Relaxed structures: CuIn3

Films of CuIn3 with (010) faces were cut to different thicknesses. Each has the bulk's composition, and bare surfaces. The in-plane lattice was held at the bulk's, and all atoms relaxed.

CuIn3 (P21/m), relaxed in r2SCAN:
{"group": "P2_1/m", "cell": {"a": 4.26, "b": 7.881, "c": 5.445, "beta": 109.01}, "sites": [["Cu", "2e", 0.2154, 0.75, 0.4396], ["In", "2e", 0.0366, 0.25, 0.1074], ["In", "4f", 0.3521, 0.0478, 0.7124]]}

CuIn3 (P21/m), relaxed in PBEsol:
{"group": "P2_1/m", "cell": {"a": 4.18, "b": 7.85, "c": 5.445, "beta": 109.27}, "sites": [["Cu", "2e", 0.2185, 0.75, 0.443], ["In", "2e", 0.048, 0.25, 0.1123], ["In", "4f", 0.3531, 0.0476, 0.7144]]}

The (010) surface of CuIn3 (P21/m), 3.9 Å film, relaxed in r2SCAN:
4
Lattice="5.4426 -0.0151 0 -1.3745 4.0318 0 0 0 16.1784" pbc="T T F"
In 3.409 1.342 6.434
In 0.671 0.417 8.089
Cu 1.801 3.04 8.089
In 3.409 1.342 9.744

The (010) surface of CuIn3 (P21/m), 3.9 Å film, relaxed in PBEsol:
4
Lattice="5.4459 -0.0111 0 -1.3726 3.9477 0 0 0 16.1784" pbc="T T F"
In 3.423 1.369 6.469
In 0.674 0.307 8.089
Cu 1.781 2.976 8.089
In 3.423 1.369 9.709

The (010) surface of CuIn3 (P21/m), 7.9 Å film, relaxed in r2SCAN:
8
Lattice="5.4426 -0.0151 0 -1.3745 4.0318 0 0 0 20.1229" pbc="T T F"
In 4.306 1.82 7.042
In 1.488 0.608 7.449
Cu 2.35 3.296 8.2
In 3.442 1.387 10.021
In 0.626 2.63 10.102
Cu 1.718 0.721 11.922
In 2.58 3.408 12.674
In -0.238 2.197 13.081

The (010) surface of CuIn3 (P21/m), 7.9 Å film, relaxed in PBEsol:
8
Lattice="5.4459 -0.0111 0 -1.3726 3.9477 0 0 0 20.1229" pbc="T T F"
In 4.297 1.766 7.035
In 1.48 0.588 7.513
Cu 2.382 3.234 8.221
In 3.46 1.371 10.04
In 0.614 2.565 10.083
Cu 1.692 0.703 11.902
In 2.594 3.349 12.61
In -0.224 2.171 13.088

The (010) surface of CuIn3 (P21/m), 11.8 Å film, relaxed in r2SCAN:
12
Lattice="5.4426 -0.0151 0 -1.3745 4.0318 0 0 0 24.0674" pbc="T T F"
In 3.076 1.345 6.471
In -0.76 3.894 7.721
Cu 2.029 3.275 8.12
In 3.46 1.483 9.682
In 0.715 2.687 10.428
Cu 2.188 0.966 12.034
In 3.586 3.937 12.034
In 0.715 2.687 13.639
In 3.46 1.483 14.386
Cu 2.029 3.275 15.947
In -0.76 3.894 16.347
In 3.076 1.345 17.596

The (010) surface of CuIn3 (P21/m), 11.8 Å film, relaxed in PBEsol:
12
Lattice="5.4459 -0.0111 0 -1.3726 3.9477 0 0 0 24.0674" pbc="T T F"
In 3.219 1.33 6.488
In 0.583 0.134 7.884
Cu 1.943 3.099 8.092
In 3.458 1.41 9.66
In 0.697 2.574 10.434
Cu 2.229 0.922 12.034
In 3.565 3.75 12.034
In 0.697 2.574 13.633
In 3.458 1.41 14.407
Cu 1.943 3.099 15.975
In 0.583 0.134 16.183
In 3.219 1.33 17.579

The (010) surface of CuIn3 (P21/m), 15.8 Å film, relaxed in r2SCAN:
16
Lattice="5.4426 -0.0151 0 -1.3745 4.0318 0 0 0 28.0118" pbc="T T F"
In 3.128 1.297 6.496
In -0.81 3.941 7.669
Cu 1.996 3.198 8.126
In 3.414 1.431 9.674
In 0.666 2.623 10.413
Cu 2.127 0.886 12.009
In 3.533 3.888 11.975
In 0.678 2.623 13.621
In 3.39 1.394 14.391
In 0.535 0.129 16.037
Cu 1.942 3.131 16.003
In 3.402 1.394 17.599
In 0.654 2.586 18.338
Cu 2.072 0.819 19.886
In 4.879 0.076 20.343
In 0.941 2.72 21.516

The (010) surface of CuIn3 (P21/m), 15.8 Å film, relaxed in PBEsol:
16
Lattice="5.4459 -0.0111 0 -1.3726 3.9477 0 0 0 28.0118" pbc="T T F"
In 3.296 1.319 6.539
In 0.577 0.156 7.813
Cu 1.892 3.04 8.094
In 3.394 1.37 9.678
In 0.635 2.537 10.421
Cu 2.128 0.859 12.016
In 3.503 3.737 12
In 0.673 2.554 13.618
In 3.401 1.383 14.394
In 0.57 0.2 16.012
Cu 1.946 3.078 15.996
In 3.439 1.399 17.591
In 0.679 2.567 18.334
Cu 2.181 0.897 19.918
In 3.496 3.781 20.198
In 0.777 2.618 21.473
